Relaxed structures: C18H8N4O2

In C18H8N4O2 at 1 GPa, every O atom was replaced by S, Se or Te. Each began in the structure of C18H8N4O2, and the atoms and the lattice relaxed at 1 GPa within its symmetry.

C18H8N4O2 (C2/m), at 1 GPa, relaxed in r2SCAN+D3(BJ):
{"group": "C2/m", "cell": {"a": 10.18, "b": 15.817, "c": 3.613, "beta": 93.02}, "sites": [["C", "4i", 0.13, 0.5, 0.7038], ["C", "8j", 0.0608, 0.1244, 0.6047], ["C", "8j", 0.0618, 0.2678, 0.6016], ["C", "8j", 0.0626, 0.4201, 0.5984], ["C", "8j", 0.1228, 0.345, 0.6978], ["H", "8j", 0.1084, 0.0657, 0.6897], ["H", "8j", 0.2156, 0.3437, 0.8583], ["N", "8j", 0.1215, 0.1943, 0.7066], ["O", "4i", 0.2375, 0.5, 0.8745]]}

C18H8N4S2 (C2/m), at 1 GPa, relaxed in r2SCAN+D3(BJ):
{"group": "C2/m", "cell": {"a": 9.219, "b": 17.024, "c": 4.049, "beta": 91.05}, "sites": [["C", "4i", 0.1354, 0.5, 0.3144], ["C", "8j", 0.0582, 0.1511, 0.3882], ["C", "8j", 0.0599, 0.2838, 0.3923], ["C", "8j", 0.0642, 0.4265, 0.4017], ["C", "8j", 0.1202, 0.3555, 0.2959], ["H", "8j", 0.1013, 0.0958, 0.2998], ["H", "8j", 0.212, 0.3538, 0.133], ["N", "8j", 0.1177, 0.2157, 0.2798], ["S", "4i", 0.2021, 0, 0.8567]]}

C18H8N4S2 (C2/m), at 1 GPa, relaxed in rVV10:
{"group": "C2/m", "cell": {"a": 9.193, "b": 16.939, "c": 4.119, "beta": 91.19}, "sites": [["C", "4i", 0.1344, 0.5, 0.3119], ["C", "8j", 0.0579, 0.1469, 0.3878], ["C", "8j", 0.0595, 0.2814, 0.3911], ["C", "8j", 0.0637, 0.4257, 0.3998], ["C", "8j", 0.1192, 0.3538, 0.2926], ["H", "8j", 0.1006, 0.0911, 0.2988], ["H", "8j", 0.2103, 0.3519, 0.1275], ["N", "8j", 0.1173, 0.2123, 0.2776], ["S", "4i", 0.2018, 0, 0.8606]]}

C18H8N4Se2 (C2/m), at 1 GPa, relaxed in r2SCAN+D3(BJ):
{"group": "C2/m", "cell": {"a": 10.689, "b": 18.017, "c": 3.304, "beta": 97.24}, "sites": [["C", "4i", 0.1335, 0.5, 0.6398], ["C", "8j", 0.0627, 0.1707, 0.6022], ["C", "8j", 0.0645, 0.2961, 0.588], ["C", "8j", 0.0668, 0.4313, 0.576], ["C", "8j", 0.1274, 0.3633, 0.6598], ["H", "8j", 0.1086, 0.1182, 0.6881], ["H", "8j", 0.2253, 0.3615, 0.7881], ["N", "8j", 0.1264, 0.2314, 0.6909], ["Se", "4i", 0.1913, 0, 0.227]]}

C18H8N4Se2 (C2/m), at 1 GPa, relaxed in rVV10:
{"group": "C2/m", "cell": {"a": 10.57, "b": 18.113, "c": 3.367, "beta": 97.08}, "sites": [["C", "4i", 0.1352, 0.5, 0.6428], ["C", "8j", 0.0632, 0.1701, 0.6047], ["C", "8j", 0.0653, 0.296, 0.5908], ["C", "8j", 0.0677, 0.4313, 0.5783], ["C", "8j", 0.1287, 0.3632, 0.6652], ["H", "8j", 0.1091, 0.1174, 0.6917], ["H", "8j", 0.2277, 0.3614, 0.7984], ["N", "8j", 0.1276, 0.231, 0.6954], ["Se", "4i", 0.1851, 0, 0.2238]]}

C18H8N4Te2 (C2/m), at 1 GPa, relaxed in r2SCAN+D3(BJ):
{"group": "C2/m", "cell": {"a": 10.673, "b": 18.767, "c": 3.296, "beta": 95.56}, "sites": [["C", "4i", 0.1316, 0.5, 0.6304], ["C", "8j", 0.0619, 0.1839, 0.6028], ["C", "8j", 0.0641, 0.3042, 0.5856], ["C", "8j", 0.067, 0.4343, 0.5718], ["C", "8j", 0.1267, 0.3686, 0.6526], ["H", "8j", 0.1066, 0.1335, 0.6911], ["H", "8j", 0.2242, 0.3666, 0.7762], ["N", "8j", 0.1251, 0.2421, 0.6897], ["Te", "4i", 0.1697, 0, 0.2412]]}

C18H8N4Te2 (C2/m), at 1 GPa, relaxed in rVV10:
{"group": "C2/m", "cell": {"a": 10.722, "b": 18.881, "c": 3.331, "beta": 96.17}, "sites": [["C", "4i", 0.1317, 0.5, 0.6309], ["C", "8j", 0.0625, 0.1836, 0.6007], ["C", "8j", 0.0646, 0.3042, 0.5848], ["C", "8j", 0.0673, 0.4343, 0.5721], ["C", "8j", 0.1274, 0.3686, 0.652], ["H", "8j", 0.1078, 0.1332, 0.6863], ["H", "8j", 0.2255, 0.3665, 0.7748], ["N", "8j", 0.1265, 0.2419, 0.6869], ["Te", "4i", 0.167, 0, 0.2364]]}
